Relaxed structures: Al5Ga3As6Sb2

In Al5Ga3As6Sb2, every As atom was replaced by N or P. Each began in the structure of Al5Ga3As6Sb2, and the atoms and the lattice relaxed within its symmetry.

Al5Ga3As6Sb2 (Cm), relaxed in r2SCAN (VASP):
{"group": "Cm", "cell": {"a": 13.475, "b": 8.176, "c": 9.775, "beta": 133.54}, "sites": [["Al", "2a", 0.1707, 0, 0.8514], ["Al", "4b", 0.3443, 0.2501, 0.6666], ["Al", "4b", 0.405, 0.2496, 0.3178], ["As", "2a", 0.3956, 0.5, 0.1686], ["As", "2a", 0.3972, 0, 0.1695], ["As", "2a", 0.4822, 0.5, 0.8388], ["As", "2a", 0.4829, 0, 0.8372], ["As", "4b", 0.226, 0.2498, 0.3281], ["Ga", "2a", 0.0795, 0, 0.1668], ["Ga", "2a", 0.0804, 0.5, 0.1654], ["Ga", "2a", 0.1705, 0.5, 0.847], ["Sb", "4b", 0.1472, 0.249, 0.6651]]}

Al5Ga3N6Sb2 (Cm), relaxed in PBEsol (VASP):
{"group": "Cm", "cell": {"a": 11.274, "b": 6.579, "c": 8.209, "beta": 131.74}, "sites": [["Al", "2a", 0.1758, 0, 0.9021], ["Al", "4b", 0.3692, 0.249, 0.2772], ["Al", "4b", 0.3877, 0.2509, 0.6663], ["Ga", "2a", 0.071, 0.5, 0.1652], ["Ga", "2a", 0.0749, 0, 0.1712], ["Ga", "2a", 0.1815, 0.5, 0.9045], ["N", "2a", 0.3835, 0, 0.1672], ["N", "2a", 0.3964, 0.5, 0.1842], ["N", "2a", 0.4824, 0, 0.843], ["N", "2a", 0.4865, 0.5, 0.8475], ["N", "4b", 0.2199, 0.2509, 0.3182], ["Sb", "4b", 0.1492, 0.2494, 0.6459]]}

Al5Ga3P6Sb2 (Cm), relaxed in PBEsol (VASP):
{"group": "Cm", "cell": {"a": 13.056, "b": 7.932, "c": 9.479, "beta": 133.46}, "sites": [["Al", "2a", 0.1726, 0, 0.86], ["Al", "4b", 0.3501, 0.2498, 0.666], ["Al", "4b", 0.399, 0.2498, 0.3104], ["Ga", "2a", 0.0781, 0, 0.1672], ["Ga", "2a", 0.0791, 0.5, 0.1652], ["Ga", "2a", 0.1725, 0.5, 0.8546], ["P", "2a", 0.3958, 0.5, 0.1694], ["P", "2a", 0.3985, 0, 0.1718], ["P", "2a", 0.4831, 0.5, 0.8423], ["P", "2a", 0.4849, 0, 0.8405], ["P", "4b", 0.223, 0.2498, 0.3245], ["Sb", "4b", 0.1476, 0.2484, 0.6636]]}

Al5Ga3P6Sb2 (Cm), held on the lattice of Al5Ga3As6Sb2, relaxed in r2SCAN (VASP):
{"group": "Cm", "cell": {"a": 13.475, "b": 8.176, "c": 9.775, "beta": 133.54}, "sites": [["Al", "2a", 0.1721, 0, 0.8577], ["Al", "4b", 0.3486, 0.25, 0.6671], ["Al", "4b", 0.4005, 0.2498, 0.3117], ["Ga", "2a", 0.0789, 0, 0.1662], ["Ga", "2a", 0.0795, 0.5, 0.1649], ["Ga", "2a", 0.1719, 0.5, 0.8537], ["P", "2a", 0.3945, 0.5, 0.1683], ["P", "2a", 0.3955, 0, 0.169], ["P", "2a", 0.4837, 0.5, 0.8398], ["P", "2a", 0.4841, 0, 0.8385], ["P", "4b", 0.2254, 0.2499, 0.3269], ["Sb", "4b", 0.1474, 0.249, 0.6652]]}

Al5Ga3P6Sb2 (Cm), held on the lattice of Al5Ga3As6Sb2, relaxed in PBEsol (VASP):
{"group": "Cm", "cell": {"a": 13.453, "b": 8.172, "c": 9.764, "beta": 133.51}, "sites": [["Al", "2a", 0.1723, 0, 0.8584], ["Al", "4b", 0.349, 0.2499, 0.6669], ["Al", "4b", 0.4001, 0.2499, 0.3112], ["Ga", "2a", 0.0787, 0, 0.1662], ["Ga", "2a", 0.0795, 0.5, 0.165], ["Ga", "2a", 0.1723, 0.5, 0.8541], ["P", "2a", 0.3948, 0.5, 0.1682], ["P", "2a", 0.3964, 0, 0.1697], ["P", "2a", 0.4836, 0.5, 0.8408], ["P", "2a", 0.4848, 0, 0.8395], ["P", "4b", 0.2245, 0.2499, 0.3259], ["Sb", "4b", 0.1472, 0.249, 0.665]]}
